Crystal record: Cd6OTe5 (P3m1)

Cd6OTe5 was modelled from Zn6STe5 (P3m1; itself made from ZnTe by substitution) by replacing Zn by Cd, then replacing S by O.

How was it computed?
We optimised the atoms and lattice with plane-wave HSE06 in VASP, keeping the symmetry. For comparison we relaxed it with r2SCAN (VASP).

Computing times, on virtual CPUs of a shared Intel Xeon server
Method | k-points | One run
HSE06 (VASP) | 4×4×1 | 6.3 min on 16 CPUs
r2SCAN (VASP) | 6×6×1 | 3.8 min on 2 CPUs
r2SCAN50 (VASP) | 4×4×1 | 6.1 min on 12 CPUs
One run is the wall time to compute the 12-atom cell from scratch, at fixed geometry with those k-points, plus any analysis of its bands, orbitals and charges, which differs between methods. Semilocal runs correct the energies, forces and stresses of HSE06 (VASP) for a coarse k-mesh, and a single run's time leaves them out.

A machine-learned potential finds that this structure, once disturbed, distorts and gains at least 66 meV per atom. Spin-orbit coupling is left out of the properties listed below, though the crystal holds Te. The HSE06 k-mesh is coarse, which can put its gap about 0.05 eV off. A review of the runs doubts the band gap from PBEsol+D3(BJ) (GPAW), as the smearing may have much effect on the result.

Where are the atoms?
The crystal is trigonal (P3m1). Its primitive cell in fractional coordinates:
a, b, c = 4.521, 4.521, 21.762 Å; α, β, γ = 90°, 90°, 120°
O 0 0 0.9598
Cd 0.6667 0.3333 0.9741
Cd 0 0 0.1488
Cd 0.6667 0.3333 0.3271
Cd 0 0 0.5052
Cd 0.6667 0.3333 0.6831
Cd 0 0 0.8618
Te 0.6667 0.3333 0.1029
Te 0 0 0.2797
Te 0.6667 0.3333 0.4578
Te 0 0 0.6359
Te 0.6667 0.3333 0.8138

What does the calculation predict?
Property | HSE06 | r2SCAN
Band gap (eV) | 0.84 | 0.44
Formation energy (eV/atom) | −0.529 | −0.535
Volume per atom (Å³) | 32.10 | 32.00
Harmonic-mean electron mass (m_e) | n/a | 0.085

In HSE06 the gap is direct; the valence edge is mainly Te p; the conduction edge is mainly Cd s and Te s. r2SCAN50 typically makes a semiconductor's gap 2.2 eV too wide. The hybrid r2SCAN50 in the program VASP disagrees on the band gap, giving 3.04 eV. PBEsol+D3(BJ) in the program GPAW disagrees on the band gap, giving 0.00 eV. TASK in the program GPAW has no result, as it didn't converge within the allowed steps.

What is known of its stability?
At 0 K, the machine-learned potential MACE-MPA-0 finds it unstable, with imaginary vibration at the zone centre (down to 121i cm⁻¹).